Relaxed structures: NaLiNb2O6

Biaxial strain was applied to NaLiNb2O6 in the (11-20) plane. Positive strain is tensile. Indices refer to the conventional cell of the ordered crystal (R3). The atoms and the rest of the lattice relaxed, so that the only stress is the imposed one.

NaLiNb2O6 (R3), -0.75% biaxial strain in the (11-20) plane, relaxed in PBEsol (VASP):
10
Lattice="-0.2808 5.4882 0.0058 -3.9556 2.7408 -2.6756 -3.9583 2.7463 2.6852" pbc="T T T"
O -3.492 4.247 -1.615
O -3.713 6.893 -1.162
O -5.899 5.249 -0.418
Na -2.145 2.874 0.013
Nb -4.072 5.468 0.015
Li -6.43 8.614 0.021
O -2.074 5.297 0.581
O -4.292 3.647 1.04
O -4.296 6.457 1.597
Nb -3.96 2.77 2.682

NaLiNb2O6 (R3), +0.75% biaxial strain in the (11-20) plane, relaxed in PBEsol (VASP):
10
Lattice="-0.285 5.5713 -0.0072 -4.0187 2.7885 -2.6614 -4.0148 2.7817 2.6486" pbc="T T T"
O -3.557 4.284 -1.591
O -3.767 6.978 -1.176
O -5.973 5.34 -0.414
Na -2.187 2.928 -0.014
Nb -4.148 5.542 -0.018
Nb -0.309 5.58 -0.004
Li -6.549 8.773 -0.029
O -2.096 5.385 0.553
O -4.33 3.712 1.033
O -4.335 6.557 1.565

NaLiNb2O6 (R3), +1.5% biaxial strain in the (11-20) plane, relaxed in PBEsol (VASP):
10
Lattice="-0.2872 5.6128 -0.0163 -4.0509 2.8135 -2.6583 -4.0424 2.7981 2.6296" pbc="T T T"
O -3.591 4.299 -1.579
O -3.795 7.019 -1.188
O -6.009 5.381 -0.417
Li -6.606 8.861 -0.066
Na -2.208 2.955 -0.03
Nb -4.185 5.579 -0.039
Nb -0.322 5.614 -0.012
O -2.107 5.428 0.538
O -4.349 3.745 1.031
O -4.356 6.607 1.545

NaLiNb2O6 (R3), +1.5% biaxial strain in the (11-20) plane, other dimensions held, relaxed in PBEsol (VASP):
10
Lattice="-0.2872 5.6128 0 -4.0467 2.8058 -2.6688 -4.0467 2.8058 2.6688" pbc="T T T"
O -3.607 4.289 -1.574
O -3.799 7.009 -1.181
O -6.01 5.377 -0.388
Na -2.205 2.95 -0.009
Nb -4.183 5.584 -0.005
Nb -0.313 5.623 0.008
Li -6.613 8.869 -0.019
O -2.107 5.424 0.533
O -4.338 3.755 1.064
O -4.353 6.611 1.571
